Relaxed structures: SrMg4

Films of SrMg4 with (110) faces were cut to different thicknesses. Each has the bulk's composition, and bare surfaces. The in-plane lattice was held at the bulk's, and all atoms relaxed.

SrMg4 (I4/m), relaxed in r2SCAN:
{"group": "I4/m", "cell": {"a": 7.226, "c": 5.377}, "sites": [["Mg", "8h", 0.0292, 0.6973, 0.5], ["Sr", "2a", 0, 0, 0]]}

The (110) surface of SrMg4 (I4/m), 5.1 Å film, relaxed in r2SCAN:
5
Lattice="5.7735 -0.019 0 -2.4883 4.7667 0 0 0 16.4887" pbc="T T F"
Mg 1.519 0.793 6.713
Mg 1.766 3.955 6.713
Sr -1.244 2.383 8.244
Mg 1.519 0.793 9.776
Mg 1.767 3.955 9.776

The (110) surface of SrMg4 (I4/m), 5.1 Å film, relaxed in PBEsol:
5
Lattice="5.7314 0 0 -2.4547 4.7024 0 0 0 16.4887" pbc="T T F"
Mg 1.492 0.779 6.713
Mg 1.783 3.923 6.714
Sr -1.227 2.351 8.244
Mg 1.493 0.78 9.775
Mg 1.784 3.923 9.776

The (110) surface of SrMg4 (I4/m), 10.2 Å film, relaxed in r2SCAN:
10
Lattice="5.7735 -0.019 0 -2.4883 4.7667 0 0 0 21.5695" pbc="T T F"
Mg 1.784 3.964 6.489
Mg 1.555 0.812 6.674
Sr 4.503 2.351 8.101
Mg 1.782 3.963 9.611
Mg 1.27 0.663 9.845
Mg 3.259 1.701 11.725
Mg 0.259 3.168 11.958
Sr 0.026 0.014 13.469
Mg 2.975 1.553 14.895
Mg 0.257 3.167 15.08

The (110) surface of SrMg4 (I4/m), 15.2 Å film, relaxed in r2SCAN:
15
Lattice="5.7735 -0.019 0 -2.4883 4.7667 0 0 0 26.6504" pbc="T T F"
Mg 1.75 3.946 6.482
Mg 1.539 0.803 6.681
Sr 4.485 2.341 8.055
Mg 1.748 3.945 9.581
Mg 1.217 0.635 9.835
Mg 3.304 1.725 11.562
Mg 0.279 3.178 11.969
Sr 0 0 13.325
Mg 3.006 1.569 14.682
Mg -0.019 3.023 15.089
Mg 2.068 4.113 16.816
Mg 1.537 0.802 17.069
Sr -1.199 2.407 18.596
Mg 1.746 3.944 19.97
Mg 1.535 0.801 20.168

The (110) surface of SrMg4 (I4/m), 15.2 Å film, relaxed in PBEsol:
15
Lattice="5.7314 0 0 -2.4547 4.7024 0 0 0 26.6504" pbc="T T F"
Mg 1.762 3.911 6.486
Mg 1.53 0.799 6.769
Sr 4.444 2.32 8.069
Mg 1.683 3.871 9.563
Mg 1.151 0.601 9.911
Mg 3.349 1.748 11.499
Mg 0.342 3.17 12.061
Sr 0 0 13.325
Mg 2.935 1.532 14.589
Mg -0.073 2.954 15.151
Mg 2.126 4.102 16.74
Mg 1.593 0.832 17.088
Sr -1.167 2.383 18.582
Mg 1.747 3.904 19.882
Mg 1.515 0.791 20.164

The (110) surface of SrMg4 (I4/m), 20.3 Å film, relaxed in r2SCAN:
20
Lattice="5.7735 -0.019 0 -2.4883 4.7667 0 0 0 31.7312" pbc="T T F"
Mg 1.742 3.942 6.467
Mg 1.545 0.806 6.629
Sr 4.488 2.343 8.039
Mg 1.765 3.954 9.575
Mg 1.247 0.651 9.778
Mg 3.282 1.713 11.565
Mg 0.265 3.171 11.926
Sr 3.281 4.745 13.273
Mg 3.004 1.568 14.681
Mg -0.029 3.018 15.033
Mg 2.07 4.113 16.698
Mg 1.525 0.796 17.05
Sr -1.24 2.386 18.458
Mg 1.776 3.96 19.805
Mg 1.248 0.651 20.166
Mg 3.282 1.713 21.953
Mg 0.276 3.177 22.157
Sr 0.042 0.022 23.692
Mg 2.985 1.558 25.102
Mg 0.299 3.189 25.264

The (110) surface of SrMg4 (I4/m), 20.3 Å film, relaxed in PBEsol:
20
Lattice="5.7314 0 0 -2.4547 4.7024 0 0 0 31.7312" pbc="T T F"
Mg 1.754 3.908 6.486
Mg 1.527 0.797 6.719
Sr 4.444 2.32 8.072
Mg 1.706 3.883 9.577
Mg 1.186 0.619 9.864
Mg 3.323 1.735 11.526
Mg 0.329 3.164 12.034
Sr 3.274 4.701 13.28
Mg 2.933 1.531 14.622
Mg -0.08 2.95 15.105
Mg 2.129 4.103 16.626
Mg 1.571 0.82 17.109
Sr -1.225 2.352 18.452
Mg 1.721 3.89 19.697
Mg 1.181 0.616 20.205
Mg 3.318 1.732 21.867
Mg 0.343 3.171 22.154
Sr 0.06 0.031 23.659
Mg 2.977 1.554 25.013
Mg 0.295 3.146 25.245
